Relaxed structures: Zn3S2Se

Biaxial strain was applied to Zn3S2Se in the (11-20) plane. Positive strain is tensile. Indices refer to the conventional cell of the ordered crystal (P3m1). On the cubic axes of the simpler crystal in which S and Se aren't told apart, (11-20) is of the type {110}. The atoms and the rest of the lattice relaxed, so that the only stress is the imposed one.

Zn3S2Se (P3m1), relaxed in PBE (VASP):
{"group": "P3m1", "cell": {"a": 3.919, "c": 9.607}, "sites": [["S", "1b", "1/3", "2/3", 0.9125], ["S", "1c", "2/3", "1/3", 0.5885], ["Se", "1a", 0, 0, 0.2485], ["Zn", "1a", 0, 0, 0.9903], ["Zn", "1b", "1/3", "2/3", 0.6665], ["Zn", "1c", "2/3", "1/3", 0.3437]]}

Zn3S2Se (P3m1), relaxed in PBE+D3(BJ) (CP2K):
{"group": "P3m1", "cell": {"a": 3.878, "c": 9.504}, "sites": [["S", "1b", "1/3", "2/3", 0.9126], ["S", "1c", "2/3", "1/3", 0.5892], ["Se", "1a", 0, 0, 0.2481], ["Zn", "1a", 0, 0, 0.9894], ["Zn", "1b", "1/3", "2/3", 0.6665], ["Zn", "1c", "2/3", "1/3", 0.3443]]}

Zn3S2Se (P3m1), -2.4% biaxial strain in the (11-20) plane, relaxed in PBE (VASP):
{"group": "Cm", "cell": {"a": 6.625, "b": 3.991, "c": 9.376, "beta": 90.0}, "sites": [["S", "2a", 0.1693, 0.5, 0.59], ["S", "2a", 0.3356, 0, 0.914], ["Se", "2a", 0.0029, 0, 0.2494], ["Zn", "2a", 0.1637, 0.5, 0.3425], ["Zn", "2a", 0.3311, 0, 0.6653], ["Zn", "2a", 0.4974, 0.5, 0.9888]]}

Zn3S2Se (P3m1), -2.4% biaxial strain in the (11-20) plane, relaxed in PBE+D3(BJ) (CP2K):
{"group": "Cm", "cell": {"a": 6.556, "b": 3.953, "c": 9.274, "beta": 90.0}, "sites": [["S", "2a", 0.1709, 0.5, 0.5909], ["S", "2a", 0.3355, 0, 0.9137], ["Se", "2a", 0.0023, 0, 0.2495], ["Zn", "2a", 0.1625, 0.5, 0.3435], ["Zn", "2a", 0.3322, 0, 0.6639], ["Zn", "2a", 0.4967, 0.5, 0.9884]]}

Zn3S2Se (P3m1), -1.2% biaxial strain in the (11-20) plane, relaxed in PBE (VASP):
{"group": "Cm", "cell": {"a": 6.706, "b": 3.953, "c": 9.491, "beta": 90.0}, "sites": [["S", "2a", 0.1678, 0.5, 0.5892], ["S", "2a", 0.3346, 0, 0.9132], ["Se", "2a", 0.0012, 0, 0.2489], ["Zn", "2a", 0.1651, 0.5, 0.3431], ["Zn", "2a", 0.3323, 0, 0.666], ["Zn", "2a", 0.4991, 0.5, 0.9895]]}

Zn3S2Se (P3m1), -1.2% biaxial strain in the (11-20) plane, relaxed in PBE+D3(BJ) (CP2K):
{"group": "Cm", "cell": {"a": 6.637, "b": 3.913, "c": 9.388, "beta": 90.0}, "sites": [["S", "2a", 0.1676, 0.5, 0.5901], ["S", "2a", 0.3341, 0, 0.913], ["Se", "2a", 0.0014, 0, 0.249], ["Zn", "2a", 0.1657, 0.5, 0.3441], ["Zn", "2a", 0.3323, 0, 0.6647], ["Zn", "2a", 0.4989, 0.5, 0.9891]]}

Zn3S2Se (P3m1), +1.2% biaxial strain in the (11-20) plane, relaxed in PBE (VASP):
{"group": "Cm", "cell": {"a": 6.869, "b": 3.887, "c": 9.722, "beta": 90.0}, "sites": [["S", "2a", 0.1675, 0.5, 0.0881], ["S", "2a", 0.3345, 0, 0.4122], ["Se", "2a", 0.0009, 0, 0.7518], ["Zn", "2a", 0.1661, 0.5, 0.333], ["Zn", "2a", 0.3318, 0, 0.6559], ["Zn", "2a", 0.499, 0.5, 0.009]]}

Zn3S2Se (P3m1), +1.2% biaxial strain in the (11-20) plane, relaxed in PBE+D3(BJ) (CP2K):
{"group": "Cm", "cell": {"a": 6.798, "b": 3.846, "c": 9.616, "beta": 90.0}, "sites": [["S", "2a", 0.167, 0.5, 0.0879], ["S", "2a", 0.3345, 0, 0.4117], ["Se", "2a", 0.0009, 0, 0.7527], ["Zn", "2a", 0.1665, 0.5, 0.332], ["Zn", "2a", 0.3323, 0, 0.6558], ["Zn", "2a", 0.4989, 0.5, 0.0101]]}

Zn3S2Se (P3m1), +2.4% biaxial strain in the (11-20) plane, relaxed in PBE (VASP):
{"group": "Cm", "cell": {"a": 6.95, "b": 3.858, "c": 9.837, "beta": 90.0}, "sites": [["S", "2a", 0.168, 0.5, 0.0885], ["S", "2a", 0.3352, 0, 0.4127], ["Se", "2a", 0.0022, 0, 0.7521], ["Zn", "2a", 0.1654, 0.5, 0.3324], ["Zn", "2a", 0.3311, 0, 0.6556], ["Zn", "2a", 0.498, 0.5, 0.0086]]}

Zn3S2Se (P3m1), +2.4% biaxial strain in the (11-20) plane, other dimensions held, relaxed in PBE (VASP):
{"group": "Cm", "cell": {"a": 6.95, "b": 3.919, "c": 9.837, "beta": 90.0}, "sites": [["S", "2a", 0.1674, 0.5, 0.0882], ["S", "2a", 0.3343, 0, 0.4124], ["Se", "2a", 0.0013, 0, 0.7515], ["Zn", "2a", 0.166, 0.5, 0.3328], ["Zn", "2a", 0.3321, 0, 0.6562], ["Zn", "2a", 0.4989, 0.5, 0.0089]]}

Zn3S2Se (P3m1), +2.4% biaxial strain in the (11-20) plane, other dimensions held, relaxed in PBE+D3(BJ) (CP2K):
{"group": "Cm", "cell": {"a": 6.879, "b": 3.878, "c": 9.73, "beta": 90.0}, "sites": [["S", "2a", 0.1674, 0.5, 0.088], ["S", "2a", 0.3339, 0, 0.412], ["Se", "2a", 0.0014, 0, 0.7525], ["Zn", "2a", 0.1656, 0.5, 0.3316], ["Zn", "2a", 0.3325, 0, 0.656], ["Zn", "2a", 0.4993, 0.5, 0.0099]]}
